Relaxed structures: Pd2As

One point defect at a time was put into Pd2As: Pd-on-As antisite (8-fold site); Pd vacancy (next to 4 As and 8 Pd). The perfect cell has 36 atoms. Its lattice was held, and the atoms relaxed.

Pd2As (Cc), relaxed in r2SCAN:
{"group": "Cc", "cell": {"a": 3.394, "b": 16.86, "c": 6.569, "beta": 90.0}, "sites": [["As", "4a", 0.0001, 0.4414, 0.3015], ["As", "4a", 0.0002, 0.2014, 0.2695], ["Pd", "4a", 0.0001, 0.3234, 0.0376], ["Pd", "4a", 0.4998, 0.0838, 0.174], ["Pd", "4a", 0.5, 0.3324, 0.388], ["Pd", "4a", 0.5, 0.4601, 0.015]]}

Pd2As (Cc), relaxed in PBEsol:
{"group": "Cc", "cell": {"a": 3.228, "b": 16.967, "c": 6.619, "beta": 90.0}, "sites": [["As", "4a", 0.0001, 0.4415, 0.3013], ["As", "4a", 0.0001, 0.2058, 0.2708], ["Pd", "4a", 0, 0.0358, 0.5017], ["Pd", "4a", 0.0001, 0.3286, 0.0434], ["Pd", "4a", 0.4998, 0.3252, 0.3973], ["Pd", "4a", 0.4999, 0.086, 0.1711]]}

A neutral Pd-on-As antisite (8-fold site) in Pd2As (Cc), 36-atom cell, relaxed in r2SCAN:
36
Lattice="-3.3942 0 6.5692 -6.7885 0 -6.5692 5.0914 -8.4301 0" pbc="T T T"
As -4.994 -1.076 -4.627
Pd -3.337 -2.998 -3.998
Pd -1.564 -7.948 -3.382
Pd -0.086 -5.481 -3.109
Pd -3.121 -5.632 -2.838
Pd -5.04 -1.57 -2.194
Pd -1.655 -1.368 -2.167
As -6.753 -3.305 -1.565
As -3.413 -3.521 -1.509
As -0.056 -3.426 -1.499
As -3.448 -7.504 -1.308
As -0.196 -7.477 -1.298
Pd 1.476 -5.785 -0.702
Pd -5.011 -5.511 -0.708
Pd -1.466 -5.419 -0.587
Pd -6.773 -0.673 -0.038
Pd -3.459 -0.442 -0.032
Pd 1.719 -3.007 0.149
Pd 0.058 -0.642 0.11
Pd -1.805 -2.812 0.236
Pd -5.044 -2.891 0.281
Pd -3.246 -6.991 1.068
Pd 3.504 -6.941 1.118
Pd -0.199 -7.025 1.297
As -5.204 -4.965 1.741
Pd 1.701 -5.059 1.913
As -1.636 -4.888 1.856
As -1.77 -0.914 1.93
As -5.072 -0.97 1.978
Pd -0.03 -2.886 2.485
Pd -3.389 -2.853 2.593
Pd 1.702 -7.704 3.243
Pd -1.818 -7.805 3.474
Pd -0.16 -5.438 3.776
Pd -1.719 -1.411 4.368
As 0.028 -7.406 5.265

A neutral Pd-on-As antisite (8-fold site) in Pd2As (Cc), 36-atom cell, relaxed in PBEsol:
36
Lattice="-3.2277 0 6.6189 -6.4554 0 -6.6189 4.8416 -8.4836 0" pbc="T T T"
Pd -4.818 -2.905 -6.433
As -4.82 -1.045 -4.622
Pd -3.225 -2.987 -3.925
Pd -1.545 -7.919 -3.361
Pd -0.12 -5.519 -3.138
Pd -3.097 -5.625 -2.808
Pd -4.869 -1.528 -2.164
Pd -1.602 -1.412 -2.174
As -6.432 -3.514 -1.555
As -0.01 -3.481 -1.554
As -3.253 -3.505 -1.453
As -3.245 -7.527 -1.307
As -0.081 -7.497 -1.307
Pd 1.479 -5.633 -0.803
Pd -4.852 -5.472 -0.635
Pd -1.456 -5.464 -0.589
Pd -6.461 -0.583 -0.019
Pd -3.265 -0.552 -0.018
Pd 0.052 -0.605 -0.003
Pd -4.882 -2.871 0.337
Pd -1.611 -2.86 0.281
Pd 3.318 -7.061 1.106
Pd -3.183 -6.991 1.088
Pd -0.071 -7.049 1.209
Pd 1.704 -5.051 1.791
As -5.08 -4.962 1.785
As -1.537 -4.974 1.844
As -4.847 -0.954 2.016
As -1.608 -0.983 1.964
Pd 0.017 -3.018 2.595
Pd -3.218 -2.9 2.62
Pd 1.668 -7.834 3.227
Pd -1.717 -7.872 3.365
Pd -0.016 -5.611 3.7
Pd -1.573 -1.447 4.398
As 0.019 -7.495 5.297

A neutral Pd vacancy (next to 4 As and 8 Pd) in Pd2As (Cc), 36-atom cell, relaxed in r2SCAN:
35
Lattice="-3.3942 0 6.5692 -6.7885 0 -6.5692 5.0914 -8.4301 0" pbc="T T T"
As -5.168 -0.93 -4.479
Pd -3.569 -2.791 -4.026
Pd -1.695 -7.683 -3.125
Pd -3.415 -5.439 -3.106
Pd 0.05 -5.424 -2.987
Pd -1.702 -1.417 -2.162
Pd -5.19 -1.352 -2.042
As -6.908 -3.403 -1.46
As -3.412 -3.404 -1.512
As 0.149 -3.29 -1.518
As -3.412 -7.533 -1.287
As 0.07 -7.365 -1.29
Pd -1.784 -5.668 -0.755
Pd -5.027 -5.621 -0.758
Pd 1.714 -5.297 -0.635
Pd 0.182 -0.877 0.062
Pd -3.405 -0.702 0.076
Pd -1.64 -3.022 0.207
Pd -6.971 -0.838 0.195
Pd -5.154 -3.008 0.251
Pd 3.433 -7.065 1.077
Pd 0.027 -7.022 1.129
Pd -3.447 -7.022 1.167
As -1.681 -5.056 1.739
As -5.062 -5.046 1.783
As 1.669 -4.828 1.81
As -5.114 -1.031 1.939
As -1.659 -1.031 1.864
Pd -3.384 -2.855 2.514
Pd 0.136 -2.892 2.527
Pd -1.72 -7.784 3.351
Pd 1.742 -7.771 3.385
Pd -0.014 -5.485 3.552
Pd -1.603 -1.472 4.334
As -0.01 -7.426 5.215

A neutral Pd vacancy (next to 4 As and 8 Pd) in Pd2As (Cc), 36-atom cell, relaxed in PBEsol:
35
Lattice="-3.2277 0 6.6189 -6.4554 0 -6.6189 4.8416 -8.4836 0" pbc="T T T"
As -4.896 -0.981 -4.573
Pd -3.344 -2.906 -4.036
Pd -1.627 -7.812 -3.248
Pd -3.254 -5.534 -3.067
Pd 0.039 -5.533 -2.992
Pd -1.613 -1.46 -2.19
Pd -4.914 -1.414 -2.119
As -6.54 -3.468 -1.493
As -3.228 -3.484 -1.538
As 0.127 -3.413 -1.514
As -3.23 -7.523 -1.295
As 0.019 -7.471 -1.302
Pd -4.834 -5.553 -0.694
Pd -1.652 -5.577 -0.705
Pd 1.631 -5.346 -0.627
Pd -3.226 -0.656 0.014
Pd 0.112 -0.74 0.021
Pd -6.581 -0.749 0.121
Pd -1.567 -2.952 0.243
Pd -4.866 -2.946 0.266
Pd 3.222 -7.059 1.103
Pd 0.022 -7.044 1.123
Pd -3.255 -7.033 1.16
As -4.828 -4.99 1.8
As -1.6 -5.004 1.766
As 1.598 -4.886 1.795
As -1.592 -1.008 1.932
As -4.841 -1.014 1.973
Pd -3.212 -2.959 2.595
Pd 0.087 -2.973 2.582
Pd -1.631 -7.873 3.336
Pd 1.642 -7.869 3.358
Pd -0.008 -5.57 3.594
Pd -1.555 -1.497 4.408
As -0.003 -7.497 5.29
